Tetragonal ZrSn2CuN from first principles

This crystal was derived from ZrTi2AgN (P4/mmm) by replacing Ag by Cu, then replacing Ti by Sn.

We optimised the atoms and lattice with plane-wave r2SCAN in our DFT code, keeping the symmetry. For comparison we relaxed it with the hybrid HSE06 (our DFT code) and PBEsol (our DFT code).

Computing times, on virtual CPUs of a shared AMD EPYC server
Method | k-points | One run
r2SCAN (our DFT code) | 9×9×9 | 38 s on 1 CPU
PBEsol (our DFT code) | 9×9×9 | 22 s on 1 CPU
mBEEF (VASP) | 9×9×9 | not given
r2SCAN+SOC (our DFT code) | 9×9×9 | 69 s on 1 CPU
HSE06 (our DFT code) | 7×7×7 | 25 s on 4 CPUs
One run is the wall time to compute the 5-atom cell from scratch, at fixed geometry with those k-points, plus any analysis of its bands, orbitals and charges, which differs between methods.

A machine-learned potential finds that this structure, once disturbed, distorts and gains at least 299 meV per atom. HSE06 tends to make a metal's bands too wide and its moments too large, so a GGA is often nearer to measurement. The density of states is a broadened average over interpolated bands, and can be 20% or more from the value at the Fermi level itself.

data_ZrSn2CuN
_symmetry_space_group_name_H-M 'P4/mmm'
_symmetry_Int_Tables_number 123
_cell_length_a 4.661
_cell_length_b 4.661
_cell_length_c 4.296
_cell_angle_alpha 90
_cell_angle_beta 90
_cell_angle_gamma 90
loop_
_atom_site_label
_atom_site_fract_x
_atom_site_fract_y
_atom_site_fract_z
N1 0 0 0.5
Sn1 0 0.5 0.5
Zr1 0 0 0
Cu1 0.5 0.5 0

Formation energy (eV/atom): r2SCAN gives 0.128, HSE06 gives 0.121, PBEsol gives 0.035
Volume per atom (Å³): r2SCAN gives 18.67, HSE06 gives 18.75, PBEsol gives 18.26
Density of states at E_F (states/eV per atom): r2SCAN gives 0.42, HSE06 gives 0.35, PBEsol gives 0.45
Highest phonon at Γ (cm⁻¹): r2SCAN gives 476, PBEsol gives 494

It has no band gap in r2SCAN, and the states at the Fermi level are mainly Zr d and Sn p. It has none in HSE06 either. With 12×12×12 k-points in place of 9×9×9, r2SCAN gives a density of states at E_F of 0.38 states/eV per atom.

At 0 K, r2SCAN finds it unstable, with imaginary vibration at the zone centre (down to 249i cm⁻¹). In r2SCAN it is unstable against its elements.